PbZnSiS4 (R3m)

PbZnSiS4 was modelled from PbZnGeS4 (R3m; itself made from ZnIn2S4 by substitution) by replacing Ge by Si.

Method
PBE+D3(BJ): plane-wave DFT (VASP), gave the structure

Computing times, on virtual CPUs of a shared server
Method | k-points | One run
PBE+D3(BJ) (VASP) | 12×12×12 | 2.5 min on 6 CPUs
One run is the wall time to compute the 7-atom cell from scratch, at fixed geometry with those k-points, plus any analysis of its bands, orbitals and charges, which differs between methods.

A machine-learned potential finds that this structure, once disturbed, distorts and gains at least 14 meV per atom. The density of states is a broadened average over interpolated bands, and can be 20% or more from the value at the Fermi level itself. The formation energy's elemental references include the S8 molecule.

Structure
The crystal is trigonal, R3m (No. 160, hexagonal axes), with a = 3.547 Å, c = 42.795 Å. Its sites are S 3a (0, 0, 0.9528), 3a (0, 0, 0.6880), 3a (0, 0, 0.5412), 3a (0, 0, 0.1493); Zn 3a (0, 0, 0.5988); Si 3a (0, 0, 0.8448); Pb 3a (0, 0, 0.0597).

Properties
Property | PBE+D3(BJ)
Formation energy (eV/atom) | −0.437
Volume per atom (Å³) | 22.20
Density of states at E_F (states/eV per atom) | 0.26

It has no band gap in PBE+D3(BJ), and the states at the Fermi level are mainly S p.